Relaxed structures: TlIn5S6

In TlIn5S6, one Tl atom in 4 was replaced by Zn, Ga or Cd. All runs used one cell of 48 atoms, in which the atoms and the lattice relaxed.

TlIn5S6 (P21/m), relaxed in r2SCAN:
{"group": "P2_1/m", "cell": {"a": 8.847, "b": 3.946, "c": 17.747, "beta": 95.0}, "sites": [["In", "2e", 0.1566, 0.25, 0.4554], ["In", "2e", 0.1945, 0.75, 0.0034], ["In", "2e", 0.2674, 0.25, 0.685], ["In", "2e", 0.3872, 0.75, 0.8864], ["In", "2e", 0.4644, 0.75, 0.3828], ["S", "2e", 0.0347, 0.25, 0.5867], ["S", "2e", 0.0955, 0.25, 0.0735], ["S", "2e", 0.1971, 0.75, 0.765], ["S", "2e", 0.296, 0.25, 0.3321], ["S", "2e", 0.3363, 0.75, 0.5046], ["S", "2e", 0.4456, 0.75, 0.1298], ["Tl", "2e", 0.1243, 0.75, 0.2145]]}

TlIn5S6 (P21/m), relaxed in PBEsol:
{"group": "P2_1/m", "cell": {"a": 8.747, "b": 3.916, "c": 17.474, "beta": 95.48}, "sites": [["In", "2e", 0.1568, 0.25, 0.4557], ["In", "2e", 0.1991, 0.75, 0.0073], ["In", "2e", 0.2683, 0.25, 0.6882], ["In", "2e", 0.3885, 0.75, 0.8879], ["In", "2e", 0.4689, 0.75, 0.3851], ["S", "2e", 0.0336, 0.25, 0.5876], ["S", "2e", 0.0922, 0.25, 0.0759], ["S", "2e", 0.1905, 0.75, 0.7677], ["S", "2e", 0.2976, 0.25, 0.3322], ["S", "2e", 0.3391, 0.75, 0.5082], ["S", "2e", 0.4427, 0.75, 0.1326], ["Tl", "2e", 0.1244, 0.75, 0.2163]]}

TlIn5S6 (P21/m), relaxed in r2SCAN+rVV10:
{"group": "P2_1/m", "cell": {"a": 8.793, "b": 3.924, "c": 17.506, "beta": 95.27}, "sites": [["In", "2e", 0.1562, 0.25, 0.4554], ["In", "2e", 0.1981, 0.75, 0.0068], ["In", "2e", 0.2695, 0.25, 0.6874], ["In", "2e", 0.3891, 0.75, 0.888], ["In", "2e", 0.4664, 0.75, 0.3838], ["S", "2e", 0.034, 0.25, 0.5881], ["S", "2e", 0.0928, 0.25, 0.0754], ["S", "2e", 0.1938, 0.75, 0.767], ["S", "2e", 0.297, 0.25, 0.3317], ["S", "2e", 0.3373, 0.75, 0.507], ["S", "2e", 0.4441, 0.75, 0.1333], ["Tl", "2e", 0.1186, 0.75, 0.2167]]}

TlIn5S6 (P21/m), relaxed in HSE06:
{"group": "P2_1/m", "cell": {"a": 8.858, "b": 3.946, "c": 17.902, "beta": 94.64}, "sites": [["In", "2e", 0.157, 0.25, 0.4554], ["In", "2e", 0.1883, 0.75, 0.9978], ["In", "2e", 0.2651, 0.25, 0.6825], ["In", "2e", 0.3855, 0.75, 0.8833], ["In", "2e", 0.4624, 0.75, 0.3818], ["S", "2e", 0.0352, 0.25, 0.5852], ["S", "2e", 0.0996, 0.25, 0.0709], ["S", "2e", 0.1988, 0.75, 0.7625], ["S", "2e", 0.2949, 0.25, 0.3326], ["S", "2e", 0.3351, 0.75, 0.5022], ["S", "2e", 0.448, 0.75, 0.128], ["Tl", "2e", 0.1348, 0.75, 0.2119]]}

Zn substituting for Tl in TlIn5S6 (P21/m), 1 in 4, relaxed in r2SCAN:
48
Lattice="0 -7.8752 0 8.9566 0 0.0956 -1.3508 3.9376 17.5504" pbc="T T T"
S 0.578 -6.896 1.274
S 0.578 -2.948 1.274
In 5.311 -6.969 2.161
In 5.311 -2.875 2.161
S 3.796 -4.922 2.453
S 3.762 -0.984 2.502
Tl 0.718 -0.984 3.755
S 6.923 -6.914 4.162
S 6.923 -2.93 4.162
Zn 2.77 -4.922 4.454
In 6.222 -4.922 5.565
In 6.198 -0.984 5.598
S 2.237 -3.072 5.716
S 2.237 1.103 5.716
In 3.607 -0.984 6.465
In 3.956 -4.922 7.249
S 8.143 -0.984 7.245
S 8.136 -4.922 7.32
In 0.766 -2.98 7.963
In 0.766 1.011 7.963
S 2.319 -0.984 8.646
S 5.301 -2.99 8.701
S 5.301 1.021 8.701
S 2.183 -4.922 9.043
In 6.853 -0.984 9.631
In 6.864 -4.922 9.659
S -0.524 -2.938 10.328
S -0.524 0.969 10.328
In 3.957 -2.951 10.867
In 3.957 0.983 10.867
S 5.353 -4.922 11.787
S 5.35 -0.984 11.782
In 1.444 -2.947 12.008
In 1.444 0.978 12.008
S 0.731 2.953 13.431
S 0.707 -0.984 13.452
Tl 6.797 -2.95 13.763
Tl 6.797 0.981 13.763
S 3.677 -2.951 15.381
S 3.677 0.983 15.381
In 2.155 -0.984 15.646
In 2.161 2.953 15.647
S 6.69 -0.984 16.273
S 6.675 2.953 16.264
In 5.718 -2.95 17.54
In 0.057 -0.984 17.517
In 5.718 0.981 17.54
In 0.062 2.953 17.495

Zn substituting for Tl in TlIn5S6 (P21/m), 1 in 4, relaxed in PBEsol:
48
Lattice="0 -7.8294 0 8.8227 0 0.0294 -1.4576 3.9147 17.2932" pbc="T T T"
In 1.457 -4.893 0.041
In 1.514 -0.979 0.052
S 0.568 -6.859 1.313
S 0.568 -2.928 1.313
In 5.2 -6.936 2.016
In 5.2 -2.851 2.016
S 3.684 -4.893 2.321
S 3.623 -0.979 2.393
Tl 0.674 -0.979 3.735
S 6.816 -6.878 4.002
S 6.816 -2.909 4.002
Zn 2.711 -4.893 4.343
In 6.037 -4.893 5.364
In 6.048 -0.979 5.409
S 2.16 -3.056 5.627
S 2.16 1.098 5.627
In 3.534 -0.979 6.422
In 3.809 -4.893 7.074
S 7.922 -4.893 7.139
S 7.965 -0.979 7.077
In 0.677 -2.966 7.851
In 0.677 1.008 7.851
S 5.126 -2.954 8.49
S 5.126 0.996 8.49
S 2.226 -0.979 8.577
S 2.098 -4.893 8.917
In 6.674 -0.979 9.444
In 6.662 -4.893 9.463
S -0.6 -2.929 10.19
S -0.6 0.971 10.19
In 3.781 -2.924 10.648
In 3.781 0.967 10.648
S 5.162 -4.893 11.575
S 5.184 -0.979 11.574
In 1.338 -2.916 11.893
In 1.338 0.958 11.893
S 0.528 -0.979 13.307
S 0.565 2.936 13.263
Tl 6.596 -2.94 13.506
Tl 6.596 0.983 13.506
S 3.564 -2.933 15.052
S 3.564 0.976 15.052
In 2.048 -0.979 15.428
In 2.052 2.936 15.408
S 6.546 2.936 15.935
S 6.534 -0.979 15.951
In 5.526 -2.945 17.177
In 5.526 0.988 17.177

Zn substituting for Tl in TlIn5S6 (P21/m), 1 in 4, relaxed in r2SCAN+rVV10:
48
Lattice="0 -7.8321 0 8.8831 0 0.0466 -1.4331 3.916 17.3059" pbc="T T T"
In 1.47 -4.895 0.026
In 1.518 -0.979 0.069
S 0.59 -6.844 1.326
S 0.59 -2.946 1.326
In 5.246 -6.937 2.04
In 5.246 -2.853 2.04
S 3.726 -4.895 2.33
S 3.679 -0.979 2.434
Tl 0.62 -0.979 3.755
S 6.846 -6.87 4.037
S 6.846 -2.92 4.037
Zn 2.633 -4.895 4.292
In 6.083 -4.895 5.421
In 6.081 -0.979 5.446
S 2.158 -3.067 5.612
S 2.158 1.109 5.612
In 3.529 -0.979 6.369
In 3.825 -4.895 7.083
S 8.025 -0.979 7.084
S 8.007 -4.895 7.152
In 0.69 -2.963 7.86
In 0.69 1.005 7.86
S 5.191 -2.963 8.51
S 5.191 1.005 8.51
S 2.251 -0.979 8.551
S 2.114 -4.895 8.939
In 6.737 -4.895 9.48
In 6.728 -0.979 9.465
S -0.589 -2.923 10.211
S -0.589 0.965 10.211
In 3.852 -2.931 10.677
In 3.852 0.973 10.677
S 5.239 -4.895 11.601
S 5.241 -0.979 11.609
In 1.386 -2.928 11.875
In 1.386 0.97 11.875
S 0.604 -0.979 13.297
S 0.631 2.937 13.276
Tl 6.721 -2.94 13.518
Tl 6.721 0.982 13.518
S 3.614 -2.938 15.078
S 3.614 0.98 15.078
In 2.101 -0.979 15.435
In 2.1 2.937 15.441
S 6.609 -0.979 15.991
S 6.627 2.937 15.993
In 5.605 -2.942 17.218
In 5.605 0.984 17.218

Ga substituting for Tl in TlIn5S6 (P21/m), 1 in 4, relaxed in r2SCAN:
48
Lattice="0 -7.8785 0 8.8547 0 0.01 -1.5249 3.9392 17.6152" pbc="T T T"
In 1.758 -0.985 0.176
S 0.731 -6.858 1.337
S 0.731 -2.99 1.337
In 5.253 -6.911 2.076
In 5.253 -2.937 2.076
S 3.76 -4.924 2.365
S 3.719 -0.985 2.353
Ga 1.272 -4.924 3.48
Tl 0.654 -0.985 3.83
S 6.774 -6.909 4.165
S 6.774 -2.939 4.165
In 6.035 -4.924 5.552
In 5.988 -0.985 5.58
S 2.087 -2.972 5.791
S 2.087 1.002 5.791
In 3.52 -4.924 6.688
In 3.471 -0.985 6.665
S 7.912 -4.924 7.305
S 7.916 -0.985 7.286
In 0.693 -2.962 7.999
In 0.693 0.992 7.999
S 5.129 -2.952 8.738
S 5.129 0.982 8.738
S 2.219 -4.924 8.861
S 2.204 -0.985 8.855
In 6.63 -4.924 9.608
In 6.636 -0.985 9.61
S -0.587 -2.956 10.343
S -0.587 0.986 10.343
In 3.802 -2.952 10.876
In 3.802 0.982 10.876
S 5.204 -4.924 11.792
S 5.209 -0.985 11.796
In 1.321 -2.957 12.061
In 1.321 0.987 12.061
S 0.59 -0.985 13.483
S 0.592 2.954 13.5
Tl 6.574 -2.972 13.827
Tl 6.574 1.002 13.827
S 3.58 -2.957 15.371
S 3.58 0.987 15.371
In 2.071 -0.985 15.635
In 2.057 2.954 15.661
S 6.529 -0.985 16.325
S 6.608 2.954 16.368
In 5.541 -2.975 17.558
In 0.041 -0.985 17.558
In 5.541 1.006 17.558

Ga substituting for Tl in TlIn5S6 (P21/m), 1 in 4, relaxed in PBEsol:
48
Lattice="0 -7.8208 0 8.7506 0 -0.0211 -1.5686 3.9104 17.3071" pbc="T T T"
In 1.635 -4.888 0.064
In 1.734 -0.978 0.207
S 0.683 -6.816 1.375
S 0.683 -2.96 1.375
In 5.163 -6.854 1.983
In 5.163 -2.922 1.983
S 3.653 -4.888 2.342
S 3.643 -0.978 2.356
Ga 1.17 -4.888 3.551
Tl 0.649 -0.978 3.784
S 6.746 -6.853 4.009
S 6.746 -2.923 4.009
In 5.947 -4.888 5.37
In 5.905 -0.978 5.385
S 2.056 -2.967 5.662
S 2.056 1.012 5.662
In 3.44 -0.978 6.545
In 3.505 -4.888 6.606
S 7.807 -4.888 7.126
S 7.812 -0.978 7.1
In 0.659 -2.94 7.854
In 0.659 0.985 7.854
S 5.015 -2.931 8.493
S 5.015 0.976 8.493
S 2.17 -0.978 8.73
S 2.178 -4.888 8.757
In 6.513 -4.888 9.404
In 6.519 -0.978 9.4
S -0.63 -2.932 10.168
S -0.63 0.977 10.168
In 3.684 -2.93 10.631
In 3.684 0.975 10.631
S 5.086 -4.888 11.562
S 5.094 -0.978 11.561
In 1.26 -2.932 11.896
In 1.26 0.977 11.896
S 0.468 -0.978 13.294
S 0.473 2.933 13.3
Tl 6.443 -2.945 13.539
Tl 6.443 0.989 13.539
S 3.515 -2.937 15.027
S 3.515 0.981 15.027
In 2.007 -0.978 15.378
In 1.991 2.933 15.401
S 6.461 -0.978 15.986
S 6.502 2.933 16.018
In 5.41 -2.941 17.181
In 5.41 0.986 17.181

Ga substituting for Tl in TlIn5S6 (P21/m), 1 in 4, relaxed in r2SCAN+rVV10:
48
Lattice="0 -7.8381 0 8.7971 0 0.003 -1.5286 3.919 17.3619" pbc="T T T"
In 1.584 -4.899 0.025
In 1.717 -0.98 0.201
S 0.676 -6.828 1.361
S 0.676 -2.969 1.361
In 5.174 -6.866 2.019
In 5.174 -2.931 2.019
S 3.674 -4.899 2.395
S 3.661 -0.98 2.38
Ga 1.156 -4.899 3.551
Tl 0.634 -0.98 3.803
S 6.766 -6.868 4.047
S 6.766 -2.93 4.047
In 6.001 -4.899 5.423
In 5.957 -0.98 5.44
S 2.096 -2.97 5.686
S 2.096 1.01 5.686
In 3.537 -4.899 6.616
In 3.475 -0.98 6.562
S 7.883 -0.98 7.143
S 7.881 -4.899 7.165
In 0.694 -2.947 7.878
In 0.694 0.987 7.878
S 5.095 -2.937 8.562
S 5.095 0.977 8.562
S 2.204 -0.98 8.749
S 2.214 -4.899 8.774
In 6.593 -4.899 9.459
In 6.598 -0.98 9.459
S -0.589 -2.939 10.21
S -0.589 0.98 10.21
In 3.763 -2.937 10.699
In 3.763 0.977 10.699
S 5.158 -4.899 11.624
S 5.166 -0.98 11.627
In 1.32 -2.939 11.925
In 1.32 0.979 11.925
S 0.537 -0.98 13.324
S 0.543 2.939 13.331
Tl 6.57 -2.954 13.594
Tl 6.57 0.994 13.594
S 3.55 -2.943 15.083
S 3.55 0.983 15.083
In 2.048 -0.98 15.439
In 2.032 2.939 15.461
S 6.501 -0.98 16.06
S 6.553 2.939 16.1
In 5.455 -2.95 17.257
In 5.455 0.991 17.257

Ga substituting for Tl in TlIn5S6 (P21/m), 1 in 4, relaxed in HSE06:
48
Lattice="0 -7.8794 0 8.8652 0 0.0116 -1.5237 3.9397 17.7598" pbc="T T T"
In 7.135 -6.915 0.026
In 7.135 -2.934 0.026
In 1.733 -0.985 0.094
S 0.766 -6.862 1.306
S 0.766 -2.987 1.306
In 5.275 -6.92 2.116
In 5.275 -2.929 2.116
S 3.8 -4.925 2.327
S 3.743 -0.985 2.32
Ga 1.332 -4.925 3.495
Tl 0.686 -0.985 3.828
S 6.746 -6.912 4.239
S 6.746 -2.937 4.239
In 6.039 -4.925 5.635
In 5.993 -0.985 5.666
S 2.071 -2.97 5.85
S 2.071 1 5.85
In 3.501 -4.925 6.735
In 3.454 -0.985 6.714
S 7.907 -4.925 7.386
S 7.911 -0.985 7.37
In 0.692 -2.961 8.065
In 0.692 0.991 8.065
S 5.138 -2.953 8.847
S 5.138 0.983 8.847
S 2.212 -4.925 8.896
S 2.198 -0.985 8.892
In 6.638 -4.925 9.686
In 6.644 -0.985 9.689
S -0.575 -2.956 10.4
S -0.575 0.986 10.4
In 3.824 -2.953 10.979
In 3.824 0.983 10.979
S 5.231 -4.925 11.876
S 5.234 -0.985 11.878
In 1.317 -2.957 12.125
In 1.317 0.987 12.125
S 0.62 -0.985 13.556
S 0.621 2.955 13.571
Tl 6.507 -2.969 13.988
Tl 6.507 0.999 13.988
S 3.572 -2.956 15.542
S 3.572 0.986 15.542
In 2.072 -0.985 15.728
In 2.062 2.955 15.749
S 6.517 -0.985 16.502
S 6.597 2.955 16.535
In 0.042 -0.985 17.654

Cd substituting for Tl in TlIn5S6 (P21/m), 1 in 4, relaxed in r2SCAN:
48
Lattice="0 -7.8459 0 9.0429 0 0.0252 -1.5326 3.923 17.3333" pbc="T T T"
In 2.05 -0.981 0.617
S 0.897 -6.748 1.579
S 0.897 -3.059 1.579
In 5.518 -6.926 2.059
In 5.518 -2.881 2.059
S 4.096 -4.904 2.29
S 3.936 -0.981 2.526
Cd 1.772 -4.904 3.432
Tl 0.413 -0.981 3.896
S 6.95 -6.892 4.155
S 6.95 -2.915 4.155
In 6.114 -4.904 5.483
S 2.074 -3.085 5.555
In 6.05 -0.981 5.558
S 2.074 1.124 5.555
In 3.404 -0.981 6.318
In 3.615 -4.904 6.686
S 8.089 -0.981 7.117
S 8.075 -4.904 7.163
In 0.656 -2.964 7.843
In 0.656 1.003 7.843
S 5.261 -2.946 8.563
S 2.212 -0.981 8.568
S 5.261 0.985 8.563
S 2.188 -4.904 8.763
In 6.778 -4.904 9.462
In 6.791 -0.981 9.471
S -0.622 -2.943 10.216
S -0.622 0.981 10.216
In 3.931 -2.935 10.712
In 3.931 0.974 10.712
S 5.32 -4.904 11.641
S 5.33 -0.981 11.651
In 1.396 -2.946 11.817
In 1.396 0.985 11.817
S 0.64 -0.981 13.247
S 0.66 2.942 13.3
Tl 6.917 -2.974 13.528
Tl 6.917 1.012 13.528
S 3.559 -2.938 15.089
S 3.559 0.976 15.089
In 2.009 -0.981 15.455
In 2.003 2.942 15.52
S 6.624 -0.981 16.089
S 6.778 2.942 16.138
In 5.4 -3.02 17.01
In 5.4 1.058 17.01
In -0.108 -0.981 17.294

Cd substituting for Tl in TlIn5S6 (P21/m), 1 in 4, relaxed in PBEsol:
48
Lattice="0 -7.7864 0 8.9101 0 -0.0286 -1.6125 3.8932 17.0925" pbc="T T T"
In 1.921 -0.973 0.557
S 0.812 -6.69 1.58
S 0.812 -3.043 1.58
In 5.404 -6.888 1.965
In 5.404 -2.845 1.965
S 3.982 -4.866 2.203
S 3.827 -0.973 2.49
Cd 1.714 -4.866 3.428
Tl 0.45 -0.973 3.873
S 6.891 -6.841 4.009
S 6.891 -2.892 4.009
In 5.976 -4.866 5.293
In 5.937 -0.973 5.366
S 2.023 -3.066 5.498
S 2.023 1.12 5.498
In 3.364 -0.973 6.281
In 3.574 -4.866 6.649
S 7.914 -4.866 6.998
S 7.947 -0.973 6.95
In 0.598 -2.945 7.747
In 0.598 0.998 7.747
S 5.099 -2.924 8.329
S 5.099 0.977 8.329
S 2.155 -0.973 8.516
S 2.116 -4.866 8.715
In 6.609 -4.866 9.269
In 6.63 -0.973 9.279
S -0.696 -2.922 10.087
S -0.696 0.976 10.087
In 3.756 -2.91 10.471
In 3.756 0.963 10.471
S 5.148 -4.866 11.417
S 5.165 -0.973 11.429
In 1.3 -2.921 11.705
In 1.3 0.974 11.705
S 0.476 -0.973 13.103
S 0.501 2.92 13.144
Tl 6.7 -2.953 13.264
Tl 6.7 1.006 13.264
S 3.459 -2.929 14.805
S 3.459 0.982 14.805
In 1.936 -0.973 15.233
In 1.904 2.92 15.311
S 6.476 -0.973 15.765
S 6.684 2.92 15.869
In 5.288 -2.99 16.744
In 5.288 1.044 16.744
In -0.144 -0.973 17.081

Cd substituting for Tl in TlIn5S6 (P21/m), 1 in 4, relaxed in r2SCAN+rVV10:
48
Lattice="0 -7.8078 0 8.9435 0 -0.0024 -1.5681 3.9039 17.1571" pbc="T T T"
In 1.956 -0.976 0.561
S 0.832 -6.713 1.561
S 0.832 -3.047 1.561
In 5.422 -6.895 1.999
In 5.422 -2.865 1.999
S 4.007 -4.88 2.306
S 3.85 -0.976 2.508
Cd 1.662 -4.88 3.446
Tl 0.453 -0.976 3.87
S 6.913 -6.854 4.049
S 6.913 -2.906 4.049
In 6.018 -4.88 5.346
In 5.981 -0.976 5.421
S 2.046 -3.067 5.517
S 2.046 1.115 5.517
In 3.389 -0.976 6.3
In 3.592 -4.88 6.655
S 7.967 -4.88 7.045
S 7.991 -0.976 7.008
In 0.622 -2.951 7.773
In 0.622 0.999 7.773
S 5.153 -2.932 8.404
S 5.153 0.98 8.404
S 2.173 -0.976 8.539
S 2.143 -4.88 8.725
In 6.667 -4.88 9.331
In 6.681 -0.976 9.344
S -0.666 -2.93 10.13
S -0.666 0.978 10.13
In 3.814 -2.919 10.549
In 3.814 0.967 10.549
S 5.2 -4.88 11.489
S 5.214 -0.976 11.503
In 1.34 -2.93 11.737
In 1.34 0.978 11.737
S 0.546 -0.976 13.148
S 0.57 2.928 13.192
Tl 6.777 -2.961 13.346
Tl 6.777 1.009 13.346
S 3.526 -2.933 14.866
S 3.526 0.981 14.866
In 1.998 -0.976 15.288
In 1.972 2.928 15.362
S 6.543 -0.976 15.869
S 6.727 2.928 15.962
In 5.341 -2.996 16.829
In 5.341 1.044 16.829
In -0.098 -0.976 17.132

Cd substituting for Tl in TlIn5S6 (P21/m), 1 in 4, relaxed in HSE06:
48
Lattice="0 -7.8389 0 9.0871 0 0.0383 -1.5151 3.9194 17.3912" pbc="T T T"
In 2.114 -0.98 0.656
S 0.939 -6.746 1.584
S 0.939 -3.053 1.584
In 5.56 -6.921 2.092
In 5.56 -2.877 2.092
S 4.14 -4.899 2.257
S 3.978 -0.98 2.54
Cd 1.849 -4.899 3.408
Tl 0.369 -0.98 3.91
S 6.944 -6.889 4.209
S 6.944 -2.91 4.209
In 6.154 -4.899 5.562
S 2.079 -3.084 5.569
In 6.076 -0.98 5.631
S 2.079 1.124 5.569
In 3.403 -0.98 6.31
In 3.611 -4.899 6.692
S 8.125 -4.899 7.215
S 8.131 -0.98 7.162
In 0.672 -2.961 7.867
In 0.672 1.001 7.867
S 5.323 -2.944 8.627
S 2.225 -0.98 8.552
S 5.323 0.984 8.627
S 2.202 -4.899 8.766
In 6.834 -4.899 9.505
In 6.846 -0.98 9.516
S -0.592 -2.939 10.232
S -0.592 0.979 10.232
In 4.002 -2.933 10.771
In 4.002 0.973 10.771
S 5.393 -4.899 11.685
S 5.399 -0.98 11.699
In 1.431 -2.949 11.823
In 1.431 0.989 11.823
S 0.702 -0.98 13.258
S 0.717 2.94 13.325
Tl 6.993 -2.969 13.591
Tl 6.993 1.009 13.591
S 3.556 -2.93 15.189
S 3.556 0.971 15.189
In 1.999 -0.98 15.507
In 2.007 2.94 15.572
S 6.647 -0.98 16.184
S 6.778 2.94 16.191
In 5.413 -3.024 17.073
In 5.413 1.064 17.073
In -0.126 -0.98 17.341
